Relaxed structures: ScCo2Sn

Biaxial strain was applied to ScCo2Sn in the (001) plane. Positive strain is tensile. The atoms and the rest of the lattice relaxed, so that the only stress is the imposed one.

ScCo2Sn (Fm-3m), spin-polarized, relaxed in MS1 (VASP):
{"group": "Fm-3m", "cell": {"a": 6.209}, "sites": [["Co", "8c", 0.25, 0.25, 0.25], ["Sc", "4a", 0, 0, 0], ["Sn", "4b", 0, 0, 0.5]]}

ScCo2Sn (Fm-3m), spin-polarized, relaxed in r2SCAN+rVV10 (our DFT code):
{"group": "Fm-3m", "cell": {"a": 6.156}, "sites": [["Co", "8c", 0.25, 0.25, 0.25], ["Sc", "4a", 0, 0, 0], ["Sn", "4b", 0, 0, 0.5]]}

ScCo2Sn (Fm-3m), -1.5% biaxial strain in the (001) plane, spin-polarized, relaxed in r2SCAN (our DFT code):
{"group": "I4/mmm", "cell": {"a": 4.303, "c": 6.259}, "sites": [["Co", "4d", 0, 0.5, 0.25], ["Sc", "2a", 0, 0, 0], ["Sn", "2b", 0, 0, 0.5]]}

ScCo2Sn (Fm-3m), -1.5% biaxial strain in the (001) plane, spin-polarized, relaxed in PBEsol (our DFT code):
{"group": "I4/mmm", "cell": {"a": 4.261, "c": 6.207}, "sites": [["Co", "4d", 0, 0.5, 0.25], ["Sc", "2a", 0, 0, 0], ["Sn", "2b", 0, 0, 0.5]]}

ScCo2Sn (Fm-3m), -1.5% biaxial strain in the (001) plane, spin-polarized, relaxed in MS1 (VASP):
{"group": "I4/mmm", "cell": {"a": 4.324, "c": 6.262}, "sites": [["Co", "4d", 0, 0.5, 0.25], ["Sc", "2a", 0, 0, 0], ["Sn", "2b", 0, 0, 0.5]]}

ScCo2Sn (Fm-3m), -1.5% biaxial strain in the (001) plane, spin-polarized, relaxed in r2SCAN+rVV10 (our DFT code):
{"group": "I4/mmm", "cell": {"a": 4.288, "c": 6.237}, "sites": [["Co", "4d", 0, 0.5, 0.25], ["Sc", "2a", 0, 0, 0], ["Sn", "2b", 0, 0, 0.5]]}

ScCo2Sn (Fm-3m), -1.5% biaxial strain in the (001) plane, spin-polarized, relaxed in HSE06 (our DFT code) (doubtful):
{"group": "I4/mmm", "cell": {"a": 4.446, "c": 6.474}, "sites": [["Co", "4d", 0, 0.5, 0.25], ["Sc", "2a", 0, 0, 0], ["Sn", "2b", 0, 0, 0.5]]}

ScCo2Sn (Fm-3m), +1.5% biaxial strain in the (001) plane, spin-polarized, relaxed in r2SCAN (our DFT code):
{"group": "I4/mmm", "cell": {"a": 4.434, "c": 6.11}, "sites": [["Co", "4d", 0, 0.5, 0.25], ["Sc", "2a", 0, 0, 0], ["Sn", "2b", 0, 0, 0.5]]}

ScCo2Sn (Fm-3m), +1.5% biaxial strain in the (001) plane, spin-polarized, relaxed in PBEsol (our DFT code):
{"group": "I4/mmm", "cell": {"a": 4.39, "c": 6.038}, "sites": [["Co", "4d", 0, 0.5, 0.25], ["Sc", "2a", 0, 0, 0], ["Sn", "2b", 0, 0, 0.5]]}

ScCo2Sn (Fm-3m), +1.5% biaxial strain in the (001) plane, spin-polarized, relaxed in MS1 (VASP):
{"group": "I4/mmm", "cell": {"a": 4.456, "c": 6.154}, "sites": [["Co", "4d", 0, 0.5, 0.25], ["Sc", "2a", 0, 0, 0], ["Sn", "2b", 0, 0, 0.5]]}

ScCo2Sn (Fm-3m), +1.5% biaxial strain in the (001) plane, spin-polarized, relaxed in r2SCAN+rVV10 (our DFT code):
{"group": "I4/mmm", "cell": {"a": 4.418, "c": 6.088}, "sites": [["Co", "4d", 0, 0.5, 0.25], ["Sc", "2a", 0, 0, 0], ["Sn", "2b", 0, 0, 0.5]]}

ScCo2Sn (Fm-3m), +1.5% biaxial strain in the (001) plane, spin-polarized, relaxed in HSE06 (our DFT code) (doubtful):
{"group": "I4/mmm", "cell": {"a": 4.581, "c": 6.303}, "sites": [["Co", "4d", 0, 0.5, 0.25], ["Sc", "2a", 0, 0, 0], ["Sn", "2b", 0, 0, 0.5]]}

ScCo2Sn (Fm-3m), +3% biaxial strain in the (001) plane, spin-polarized, relaxed in r2SCAN (our DFT code):
{"group": "I4/mmm", "cell": {"a": 4.5, "c": 6.053}, "sites": [["Co", "4d", 0, 0.5, 0.25], ["Sc", "2a", 0, 0, 0], ["Sn", "2b", 0, 0, 0.5]]}

ScCo2Sn (Fm-3m), +3% biaxial strain in the (001) plane, spin-polarized, relaxed in PBEsol (our DFT code):
{"group": "I4/mmm", "cell": {"a": 4.455, "c": 5.964}, "sites": [["Co", "4d", 0, 0.5, 0.25], ["Sc", "2a", 0, 0, 0], ["Sn", "2b", 0, 0, 0.5]]}

ScCo2Sn (Fm-3m), +3% biaxial strain in the (001) plane, spin-polarized, relaxed in MS1 (VASP) (doubtful):
{"group": "I4/mmm", "cell": {"a": 4.522, "c": 6.11}, "sites": [["Co", "4d", 0, 0.5, 0.25], ["Sc", "2a", 0, 0, 0], ["Sn", "2b", 0, 0, 0.5]]}

ScCo2Sn (Fm-3m), +3% biaxial strain in the (001) plane, spin-polarized, relaxed in r2SCAN+rVV10 (our DFT code):
{"group": "I4/mmm", "cell": {"a": 4.484, "c": 6.029}, "sites": [["Co", "4d", 0, 0.5, 0.25], ["Sc", "2a", 0, 0, 0], ["Sn", "2b", 0, 0, 0.5]]}

ScCo2Sn (Fm-3m), +3% biaxial strain in the (001) plane, spin-polarized, relaxed in HSE06 (our DFT code) (doubtful):
{"group": "I4/mmm", "cell": {"a": 4.649, "c": 6.232}, "sites": [["Co", "4d", 0, 0.5, 0.25], ["Sc", "2a", 0, 0, 0], ["Sn", "2b", 0, 0, 0.5]]}

ScCo2Sn (Fm-3m), +3% biaxial strain in the (001) plane, other dimensions held, spin-polarized, relaxed in r2SCAN (our DFT code):
{"group": "I4/mmm", "cell": {"a": 4.5, "c": 6.179}, "sites": [["Co", "4d", 0, 0.5, 0.25], ["Sc", "2a", 0, 0, 0], ["Sn", "2b", 0, 0, 0.5]]}

ScCo2Sn (Fm-3m), +3% biaxial strain in the (001) plane, other dimensions held, spin-polarized, relaxed in PBEsol (our DFT code):
{"group": "I4/mmm", "cell": {"a": 4.455, "c": 6.117}, "sites": [["Co", "4d", 0, 0.5, 0.25], ["Sc", "2a", 0, 0, 0], ["Sn", "2b", 0, 0, 0.5]]}

ScCo2Sn (Fm-3m), +3% biaxial strain in the (001) plane, other dimensions held, spin-polarized, relaxed in MS1 (VASP) (doubtful):
{"group": "I4/mmm", "cell": {"a": 4.522, "c": 6.209}, "sites": [["Co", "4d", 0, 0.5, 0.25], ["Sc", "2a", 0, 0, 0], ["Sn", "2b", 0, 0, 0.5]]}

ScCo2Sn (Fm-3m), +3% biaxial strain in the (001) plane, other dimensions held, spin-polarized, relaxed in r2SCAN+rVV10 (our DFT code):
{"group": "I4/mmm", "cell": {"a": 4.484, "c": 6.156}, "sites": [["Co", "4d", 0, 0.5, 0.25], ["Sc", "2a", 0, 0, 0], ["Sn", "2b", 0, 0, 0.5]]}

ScCo2Sn (Fm-3m), +3% biaxial strain in the (001) plane, other dimensions held, spin-polarized, relaxed in HSE06 (our DFT code) (doubtful):
{"group": "I4/mmm", "cell": {"a": 4.649, "c": 6.383}, "sites": [["Co", "4d", 0, 0.5, 0.25], ["Sc", "2a", 0, 0, 0], ["Sn", "2b", 0, 0, 0.5]]}
